Relaxed structures: LaMn2Si2

The amount of Sb in strained LaMn2Si2 was varied, by putting it in place of one Si atom in cells of 25 and 10 atoms. In each cell the atoms and the lattice normal to the strained plane relaxed.

LaMn2Si2 (I4/mmm), under -1.5% of biaxial strain in the (001) plane, spin-polarized, relaxed in PBEsol (VASP):
{"group": "I4/mmm", "cell": {"a": 3.907, "c": 10.654}, "sites": [["La", "2a", 0, 0, 0], ["Mn", "4d", 0, 0.5, 0.25], ["Si", "4e", 0, 0, 0.3715]]}

LaMn2Si2 (I4/mmm), under -1.5% of biaxial strain in the (001) plane, spin-polarized, relaxed in PBE (GPAW):
{"group": "I4/mmm", "cell": {"a": 3.907, "c": 10.979}, "sites": [["La", "2a", 0, 0, 0], ["Mn", "4d", 0, 0.5, 0.25], ["Si", "4e", 0, 0, 0.3711]]}

Sb substituting for Si in LaMn2Si2 (I4/mmm), under -1.5% of biaxial strain in the (001) plane, 10% Sb, spin-polarized, relaxed in PBEsol (VASP):
{"group": "I4", "cell": {"a": 8.735, "c": 10.862}, "sites": [["La", "2a", 0, 0, 0.0006], ["La", "8c", 0.1017, 0.3044, 0.4971], ["Mn", "4b", 0, 0.5, 0.2506], ["Mn", "8c", 0.1017, 0.7963, 0.2478], ["Mn", "8c", 0.1045, 0.7905, 0.7577], ["Sb", "2a", 0, 0, 0.6243], ["Si", "2a", 0, 0, 0.3568], ["Si", "8c", 0.0996, 0.3008, 0.1278], ["Si", "8c", 0.1008, 0.3014, 0.8739]]}

Sb substituting for Si in LaMn2Si2 (I4/mmm), under -1.5% of biaxial strain in the (001) plane, 25% Sb, spin-polarized, relaxed in PBEsol (VASP):
10
Lattice="-3.9066 3.9066 0 3.9066 3.9066 0 -1.9533 1.9533 -5.5765" pbc="T T T"
Si 0 3.907 -4.217
Sb -3.907 3.907 -4.145
Mn 0.041 2.074 -2.722
Mn -1.833 3.948 -2.722
Mn 1.833 3.866 -2.722
Mn -0.041 5.739 -2.722
Si -1.953 1.953 -1.556
Si -1.953 5.86 -1.362
La -3.907 3.907 -0.089
La 0 3.907 -0.05

Sb substituting for Si in LaMn2Si2 (I4/mmm), under -1.5% of biaxial strain in the (001) plane, 25% Sb, spin-polarized, relaxed in PBE (GPAW):
10
Lattice="-3.9066 3.9066 0 3.9066 3.9066 0 -1.9533 1.9533 -5.7887" pbc="T T T"
Sb -3.907 3.907 -4.338
Si 0 3.907 -4.32
Mn 0.031 2.043 -2.822
Mn -1.863 3.938 -2.822
Mn 1.863 3.875 -2.822
Mn -0.031 5.77 -2.822
Si -1.953 1.953 -1.599
Si -1.953 5.86 -1.44
La -3.907 3.907 -0.097
La 0 3.907 -0.074
